Relaxed structures: WReSe2Te2

In WReSe2Te2, every Re atom was replaced by Zr, Nb, Mo or Ta. Each began in the structure of WReSe2Te2, and the atoms and the lattice relaxed within its symmetry.

WReSe2Te2 (P3m1), spin-polarized, unstable to distortion according to a learned potential, relaxed in rev-vdW-DF2 (VASP):
{"group": "P3m1", "cell": {"a": 3.463, "c": 26.636}, "sites": [["Re", "1b", "1/3", "2/3", 0.3864], ["Re", "1b", "1/3", "2/3", 0.8717], ["Se", "1a", 0, 0, 0.4442], ["Se", "1a", 0, 0, 0.8135], ["Se", "1a", 0, 0, 0.9299], ["Se", "1b", "1/3", "2/3", 0.5608], ["Te", "1a", 0, 0, 0.3174], ["Te", "1b", "1/3", "2/3", 0.0515], ["Te", "1b", "1/3", "2/3", 0.1906], ["Te", "1b", "1/3", "2/3", 0.6914], ["W", "1a", 0, 0, 0.121], ["W", "1a", 0, 0, 0.6215]]}

WZrSe2Te2 (P3m1), relaxed in rev-vdW-DF2 (VASP):
{"group": "P3m1", "cell": {"a": 3.593, "c": 27.038}, "sites": [["Se", "1a", 0, 0, 0.4495], ["Se", "1a", 0, 0, 0.8077], ["Se", "1a", 0, 0, 0.9349], ["Se", "1b", "1/3", "2/3", 0.5633], ["Te", "1a", 0, 0, 0.3125], ["Te", "1b", "1/3", "2/3", 0.0543], ["Te", "1b", "1/3", "2/3", 0.1876], ["Te", "1b", "1/3", "2/3", 0.6884], ["W", "1a", 0, 0, 0.121], ["W", "1a", 0, 0, 0.621], ["Zr", "1b", "1/3", "2/3", 0.3884], ["Zr", "1b", "1/3", "2/3", 0.8714]]}

WNbSe2Te2 (P3m1), relaxed in rev-vdW-DF2 (VASP):
{"group": "P3m1", "cell": {"a": 3.488, "c": 26.902}, "sites": [["Nb", "1b", "1/3", "2/3", 0.3873], ["Nb", "1b", "1/3", "2/3", 0.8714], ["Se", "1a", 0, 0, 0.448], ["Se", "1a", 0, 0, 0.8093], ["Se", "1a", 0, 0, 0.9334], ["Se", "1b", "1/3", "2/3", 0.5621], ["Te", "1a", 0, 0, 0.315], ["Te", "1b", "1/3", "2/3", 0.0519], ["Te", "1b", "1/3", "2/3", 0.189], ["Te", "1b", "1/3", "2/3", 0.6907], ["W", "1a", 0, 0, 0.1204], ["W", "1a", 0, 0, 0.6215]]}

WMoSe2Te2 (P3m1), relaxed in rev-vdW-DF2 (VASP):
{"group": "P3m1", "cell": {"a": 3.418, "c": 27.121}, "sites": [["Mo", "1b", "1/3", "2/3", 0.386], ["Mo", "1b", "1/3", "2/3", 0.8715], ["Se", "1a", 0, 0, 0.4459], ["Se", "1a", 0, 0, 0.8111], ["Se", "1a", 0, 0, 0.932], ["Se", "1b", "1/3", "2/3", 0.561], ["Te", "1a", 0, 0, 0.317], ["Te", "1b", "1/3", "2/3", 0.0523], ["Te", "1b", "1/3", "2/3", 0.1903], ["Te", "1b", "1/3", "2/3", 0.6905], ["W", "1a", 0, 0, 0.1213], ["W", "1a", 0, 0, 0.6212]]}

WTaSe2Te2 (P3m1), relaxed in rev-vdW-DF2 (VASP):
{"group": "P3m1", "cell": {"a": 3.487, "c": 27.007}, "sites": [["Se", "1a", 0, 0, 0.4474], ["Se", "1a", 0, 0, 0.8096], ["Se", "1a", 0, 0, 0.9331], ["Se", "1b", "1/3", "2/3", 0.5618], ["Ta", "1b", "1/3", "2/3", 0.387], ["Ta", "1b", "1/3", "2/3", 0.8714], ["Te", "1a", 0, 0, 0.3152], ["Te", "1b", "1/3", "2/3", 0.0529], ["Te", "1b", "1/3", "2/3", 0.1895], ["Te", "1b", "1/3", "2/3", 0.6899], ["W", "1a", 0, 0, 0.1212], ["W", "1a", 0, 0, 0.6211]]}

WZrSe2Te2 (P3m1), held on the lattice of WReSe2Te2, relaxed in rev-vdW-DF2 (VASP):
{"group": "P3m1", "cell": {"a": 3.463, "c": 26.638}, "sites": [["Se", "1a", 0, 0, 0.4536], ["Se", "1a", 0, 0, 0.8054], ["Se", "1a", 0, 0, 0.9368], ["Se", "1b", "1/3", "2/3", 0.562], ["Te", "1a", 0, 0, 0.3091], ["Te", "1b", "1/3", "2/3", 0.05], ["Te", "1b", "1/3", "2/3", 0.1887], ["Te", "1b", "1/3", "2/3", 0.692], ["W", "1a", 0, 0, 0.1193], ["W", "1a", 0, 0, 0.6221], ["Zr", "1b", "1/3", "2/3", 0.3898], ["Zr", "1b", "1/3", "2/3", 0.8711]]}
